Relaxed structures: K2TaCl6

In K2TaCl6, every Ta atom was replaced by Sn, W or Re. Each began in the structure of K2TaCl6, and the atoms and the lattice relaxed within its symmetry.

K2TaCl6 (Fm-3m), unstable to distortion according to a learned potential, relaxed in PBEsol (GPAW):
{"group": "Fm-3m", "cell": {"a": 9.765}, "sites": [["Cl", "24e", 0, 0, 0.245], ["K", "8c", 0.25, 0.25, 0.25], ["Ta", "4a", 0, 0, 0]]}

K2WCl6 (Fm-3m), unstable to distortion according to a learned potential, relaxed in PBEsol (GPAW):
{"group": "Fm-3m", "cell": {"a": 9.66}, "sites": [["Cl", "24e", 0, 0, 0.2439], ["K", "8c", 0.25, 0.25, 0.25], ["W", "4a", 0, 0, 0]]}

K2ReCl6 (Fm-3m), spin-polarized, unstable to distortion according to a learned potential, relaxed in PBEsol (GPAW):
{"group": "Fm-3m", "cell": {"a": 9.748}, "sites": [["Cl", "24e", 0, 0, 0.2407], ["K", "8c", 0.25, 0.25, 0.25], ["Re", "4a", 0, 0, 0]]}
